Crystal record: Ag8Zn2Ga (C2/m)

The starting structure is a calculated one from the Alexandria database (agm005846679).

r2SCAN: meta-GGA DFT (our DFT code), gave the structure
PBEsol: plane-wave DFT (our DFT code), relaxed for itself
PET-OMat-S: machine-learned potential, relaxed for itself

Computing times, on virtual CPUs of a shared AMD EPYC server
Method | k-points | One run
r2SCAN (our DFT code) | 9×9×6 | 1.9 min on 2 CPUs
r2SCAN (VASP) | 9×9×6 | not given
PBEsol (our DFT code) | 9×9×6 | 76 s on 2 CPUs
r2SCAN+SOC (our DFT code) | 9×9×6 | 73 s on 8 CPUs
HSEsol (our DFT code) | 9×9×6 | 73 s on 16 CPUs
HSE06 (our DFT code) | 9×9×6 | 95 s on 16 CPUs
PET-OMat-S | n/a | under 1 s on 1 CPU
One run is the wall time to compute the 11-atom cell from scratch, at fixed geometry with those k-points, plus any analysis of its bands, orbitals and charges, which differs between methods.

The density of states is a broadened average over interpolated bands, and can be 20% or more from the value at the Fermi level itself.

The crystal is monoclinic, C2/m (No. 12), with a = 14.273 Å, b = 4.153 Å, c = 6.438 Å, β = 107.4°. Its sites are Zn 4i (0.2775, 0, 0.359); Ga 2a (0, 0, 0); Ag 4i (0.0969, 0, 0.455), 4i (0.8202, 0, 0.078), 4i (0.6437, 0, 0.199), 4i (0.4539, 0, 0.271).

Property | r2SCAN | PBEsol | PET-OMat-S
Formation energy (eV/atom) | −0.007 | −0.045 | −0.038
Volume per atom (Å³) | 16.55 | 16.06 | 17.17
Bulk modulus (GPa) | n/a | 114 | 84
Density of states within 0.4 eV of E_F (states/eV per atom) | 0.26 | 0.27 | n/a
Highest phonon at Γ (cm⁻¹) | n/a | 171 | 151

It has no band gap in r2SCAN. It has none in HSEsol or HSE06 either.

At 0 K, PBEsol finds no imaginary vibration at the zone centre.